Crystal record: Pb2ScTaO6 (Amm2)

Pb2ScTaO6 was modelled from Pb2BiTaO6 (Amm2; itself made from PbZrO3 by substitution) by replacing Bi by Sc.

Method
We optimised the atoms and lattice with plane-wave PBE in VASP, keeping the symmetry. For comparison we relaxed it with the machine-learned potential SevenNet-0.

Computing times, on virtual CPUs of a shared server
Method | k-points | One run
PBE (VASP) | 3×5×5 | 1.9 min on 1 CPU
SevenNet-0 | n/a | under 1 s on 1 CPU
One run is the wall time to compute the 10-atom cell from scratch, at fixed geometry with those k-points, plus any analysis of its bands, orbitals and charges, which differs between methods.

Spin-orbit coupling is left out of the properties listed below, though the crystal holds Pb.

Structure
The crystal is orthorhombic (Amm2). Its primitive cell in JSON:
{"lattice_angstrom": [[-8.1832, 0.0, 0.0], [0.0, -2.9246, 2.975], [0.0, 2.9246, 2.975]], "species": ["O", "O", "O", "O", "O", "O", "Ta", "Pb", "Pb", "Sc"], "fractional": [[0.0, 0.0408, 0.5375], [0.0, 0.5375, 0.0408], [0.7627, 0.5569, 0.5569], [0.5, 0.0297, 0.5638], [0.5, 0.5638, 0.0297], [0.2373, 0.5569, 0.5569], [0.0, 0.4941, 0.4941], [0.7232, 0.9603, 0.9603], [0.2768, 0.9603, 0.9603], [0.5, 0.5137, 0.5137]]}

Properties
Property | PBE | SevenNet-0
Band gap (eV) | 2.87 | n/a
Formation energy (eV/atom) | −2.366 | −2.391
Volume per atom (Å³) | 14.24 | 14.25
Bulk modulus (GPa) | n/a | 101
Harmonic-mean hole mass (m_e) | 0.64 | n/a

In PBE the valence edge is mainly O p and Pb s; the conduction edge is mainly Pb p.

Stability
At 0 K, SevenNet-0 finds a vibration that is very soft or unstable.